Crystal record: Ta3Nb3W4Mo4 (Amm2)

This crystal was built from Ta3W2Mo2 (Fmmm; itself made from W by substitution) by replacing 50% of the Ta by Nb in an ordered pattern, then rearranging the Nb and Ta atoms into a pattern of space group Amm2.

Method
The geometry is from r2SCAN (our DFT code, 500 eV cutoff) under symmetry constraints. Single-point runs followed with the hybrid HSE06 (our DFT code). Values from PBEsol (our DFT code) follow a separate relaxation.

Computing times, on virtual CPUs of a shared AMD EPYC server
Method | k-points | One run
r2SCAN (our DFT code) | 11×7×7 | 3.2 min on 2 CPUs
r2SCAN (VASP) | 11×7×7 | not given
PBEsol (our DFT code) | 11×7×7 | 2.7 min on 2 CPUs
HSE06 (our DFT code) | 10×7×7 | 3.2 min on 16 CPUs
PBEsol+DMFT (w2dynamics) | 12×8×8 | not given
One run is the wall time to compute the 14-atom cell from scratch, at fixed geometry with those k-points, plus any analysis of its bands, orbitals and charges, which differs between methods. DMFT's k-points and times are for primitive cells, which can have fewer atoms, and one run covers its bands and all the iterations of its loop.

HSE06 tends to make a metal's bands too wide and its moments too large, so a GGA is often nearer to measurement. The density of states is a broadened average over interpolated bands, and can be 20% or more from the value at the Fermi level itself. The k-mesh alone can make changes of about 3% in the density of states, so its trend here is hardly resolved.

Properties
Property | Method and value
Formation energy (eV/atom) | r2SCAN gives −0.062, PBEsol gives −0.067
Volume per atom (Å³) | r2SCAN gives 16.61, PBEsol gives 16.29
Bulk modulus (GPa) | PBEsol gives 253
Density of states within 0.4 eV of E_F (states/eV per atom) | r2SCAN gives 0.61, HSE06 gives 0.53, PBEsol gives 0.62

It has no band gap in r2SCAN, and the states at the Fermi level are mainly Ta d, Nb d and Mo d. It has none in HSE06 either. Dynamical mean-field theory (PBEsol+DMFT in w2dynamics; U = 3.2 eV and J = 0.53 eV on Mo d; U = 3 eV and J = 0.48 eV on Nb d) describes the paramagnet at 600 K. Such results depend on U and J. The paramagnet is a Fermi liquid. It has a mass enhancement of 1.0 and no large unscreened d moment.

Stability
At 0 K, PBEsol finds no imaginary vibration at the zone centre. In r2SCAN another ordering, of space group Amm2, lies 3 meV/atom lower.

Structure
data_Ta3Nb3W4Mo4
_symmetry_space_group_name_H-M 'Amm2'
_symmetry_Int_Tables_number 38
_cell_length_a 3.202
_cell_length_b 4.589
_cell_length_c 31.647
_cell_angle_alpha 90
_cell_angle_beta 90
_cell_angle_gamma 90
loop_
_atom_site_label
_atom_site_fract_x
_atom_site_fract_y
_atom_site_fract_z
Mo1 0.5 0 0.641
Mo2 0 0 0.1405
Mo3 0 0 0.8594
Mo4 0.5 0 0.3598
Nb1 0 0 0.7125
Ta1 0.5 0 0.2119
Nb2 0 0 0.0001
Ta2 0.5 0 0.5002
Nb3 0.5 0 0.7879
Ta3 0 0 0.2883
W1 0 0 0.5726
W2 0.5 0 0.0723
W3 0.5 0 0.928
W4 0 0 0.4277